Relaxed structures: NbReS4

The amount of Ta in a sheet of NbReS4 was varied, by putting it in place of one Nb atom in cells of 36 and 24 atoms. In each cell the atoms and the in-plane lattice relaxed.

Ta substituting for Nb in a sheet of NbReS4, 16.7% Ta, relaxed in PBEsol (Quantum ESPRESSO):
36
Lattice="-5.4856 9.4966 0 -5.4856 -9.4966 0 0 0 16.1299" pbc="T T F"
S -4.525 -4.749 6.47
S -7.356 -3.164 6.519
S -1.872 -3.169 6.518
S -10.011 -1.58 6.473
S -4.521 -1.583 6.469
S -7.352 0 6.519
S -1.867 0 6.52
S -10.011 1.58 6.473
S -4.521 1.583 6.469
S -7.356 3.164 6.519
S -1.872 3.169 6.518
S -4.525 4.749 6.47
Nb -5.486 -6.328 8.065
Re -2.761 -4.751 8.065
Nb -5.482 -3.165 8.065
Re -8.242 -1.582 8.065
Re -2.76 -1.588 8.065
Ta -10.968 0 8.065
Nb -5.477 0 8.065
Re -8.242 1.582 8.065
Re -2.76 1.588 8.065
Nb -5.482 3.165 8.065
Re -2.761 4.751 8.065
Nb -5.486 6.328 8.065
S -7.356 -3.164 9.611
S -1.872 -3.169 9.612
S -7.352 0 9.611
S -1.867 0 9.61
S -7.356 3.164 9.611
S -1.872 3.169 9.612
S -4.525 -4.749 9.66
S -10.011 -1.58 9.657
S -4.521 -1.583 9.661
S -10.011 1.58 9.657
S -4.521 1.583 9.661
S -4.525 4.749 9.66

Ta substituting for Nb in a sheet of NbReS4, 25% Ta, relaxed in PBEsol (Quantum ESPRESSO):
24
Lattice="-5.4855 6.3319 0 -5.4855 -6.3319 0 0 0 16.1299" pbc="T T F"
S -4.526 -4.752 6.473
S -7.356 -3.162 6.517
S -4.522 -1.584 6.469
S -7.352 0 6.519
S -1.868 0 6.521
S -4.522 1.584 6.469
S -7.356 3.162 6.517
S -4.526 4.752 6.473
Nb -5.485 -3.163 8.065
Re -8.243 -1.581 8.065
Re -2.761 -1.589 8.065
Ta -10.969 0 8.065
Nb -5.477 0 8.065
Re -8.243 1.581 8.065
Re -2.761 1.589 8.065
Nb -5.485 3.163 8.065
S -7.356 -3.162 9.613
S -7.352 0 9.611
S -1.868 0 9.609
S -7.356 3.162 9.613
S -4.526 -4.752 9.657
S -4.522 -1.584 9.661
S -4.522 1.584 9.661
S -4.526 4.752 9.657
